Relaxed structures: CaMnC2O6

In CaMnC2O6, one Ca atom in 4 was replaced by Ag, La or Bi. All runs used one cell of 40 atoms, in which the atoms and the lattice relaxed.

CaMnC2O6 (R-3), spin-polarized, relaxed in r2SCAN (VASP):
{"group": "R-3", "cell": {"a": 4.895, "c": 16.235}, "sites": [["C", "6c", 0, 0, 0.2451], ["Ca", "3a", 0, 0, 0], ["Mn", "3b", 0, 0, 0.5], ["O", "18f", 0.0223, 0.2743, 0.2459]]}

Ag substituting for Ca in CaMnC2O6 (R-3), 1 in 4, spin-polarized, relaxed in r2SCAN (VASP):
{"group": "R-3", "cell": {"a": 9.734, "c": 16.223}, "sites": [["Ag", "3a", 0, 0, 0], ["C", "6c", 0, 0, 0.2456], ["C", "18f", 0.0012, 0.5028, 0.7577], ["Ca", "9e", 0, 0.5, 0], ["Mn", "3b", 0, 0, 0.5], ["Mn", "9d", 0, 0.5, 0.5], ["O", "18f", 0.0132, 0.3768, 0.7542], ["O", "18f", 0.0157, 0.8759, 0.7531], ["O", "18f", 0.0258, 0.8191, 0.0958], ["O", "18f", 0.039, 0.1958, 0.5788]]}

Ag substituting for Ca in CaMnC2O6 (R-3), 1 in 4, spin-polarized, relaxed in PBEsol (VASP):
{"group": "R-3", "cell": {"a": 9.696, "c": 16.11}, "sites": [["Ag", "3a", 0, 0, 0], ["C", "6c", 0, 0, 0.2455], ["C", "18f", 0.0006, 0.5027, 0.7581], ["Ca", "9e", 0, 0.5, 0], ["Mn", "3b", 0, 0, 0.5], ["Mn", "9d", 0, 0.5, 0.5], ["O", "18f", 0.0129, 0.3759, 0.7545], ["O", "18f", 0.0155, 0.8749, 0.7531], ["O", "18f", 0.0248, 0.8181, 0.0959], ["O", "18f", 0.0379, 0.1939, 0.5785]]}

La substituting for Ca in CaMnC2O6 (R-3), 1 in 4, spin-polarized, relaxed in r2SCAN (VASP):
{"group": "R-3", "cell": {"a": 9.832, "c": 16.399}, "sites": [["C", "6c", 0, 0, 0.2463], ["C", "18f", 0.0018, 0.4995, 0.2455], ["Ca", "9e", 0, 0.5, 0], ["La", "3a", 0, 0, 0], ["Mn", "3b", 0, 0, 0.5], ["Mn", "9d", 0, 0.5, 0.5], ["O", "18f", 0.011, 0.8743, 0.7532], ["O", "18f", 0.0166, 0.3791, 0.7497], ["O", "18f", 0.0271, 0.817, 0.0922], ["O", "18f", 0.0404, 0.1943, 0.5789]]}

La substituting for Ca in CaMnC2O6 (R-3), 1 in 4, spin-polarized, relaxed in PBEsol (VASP):
{"group": "R-3", "cell": {"a": 9.804, "c": 16.244}, "sites": [["C", "6c", 0, 0, 0.2466], ["C", "18f", 0.0017, 0.4996, 0.2453], ["Ca", "9e", 0, 0.5, 0], ["La", "3a", 0, 0, 0], ["Mn", "3b", 0, 0, 0.5], ["Mn", "9d", 0, 0.5, 0.5], ["O", "18f", 0.0113, 0.8737, 0.753], ["O", "18f", 0.016, 0.3782, 0.7497], ["O", "18f", 0.0267, 0.8179, 0.092], ["O", "18f", 0.0395, 0.1943, 0.5784]]}

Bi substituting for Ca in CaMnC2O6 (R-3), 1 in 4, spin-polarized, relaxed in r2SCAN (VASP):
{"group": "R-3", "cell": {"a": 9.793, "c": 16.701}, "sites": [["Bi", "3a", 0, 0, 0], ["C", "6c", 0, 0, 0.2488], ["C", "18f", 0.003, 0.5022, 0.2405], ["Ca", "9e", 0, 0.5, 0], ["Mn", "3b", 0, 0, 0.5], ["Mn", "9d", 0, 0.5, 0.5], ["O", "18f", 0.0082, 0.3726, 0.7537], ["O", "18f", 0.0159, 0.8766, 0.7503], ["O", "18f", 0.0328, 0.8239, 0.0992], ["O", "18f", 0.0381, 0.1951, 0.5775]]}

Bi substituting for Ca in CaMnC2O6 (R-3), 1 in 4, spin-polarized, relaxed in PBEsol (VASP):
{"group": "R-3", "cell": {"a": 9.768, "c": 16.452}, "sites": [["Bi", "3a", 0, 0, 0], ["C", "6c", 0, 0, 0.2475], ["C", "18f", 0.003, 0.5016, 0.2417], ["Ca", "9e", 0, 0.5, 0], ["Mn", "3b", 0, 0, 0.5], ["Mn", "9d", 0, 0.5, 0.5], ["O", "18f", 0.0092, 0.3729, 0.7539], ["O", "18f", 0.0142, 0.8749, 0.7517], ["O", "18f", 0.0299, 0.8213, 0.0955], ["O", "18f", 0.0375, 0.1938, 0.578]]}
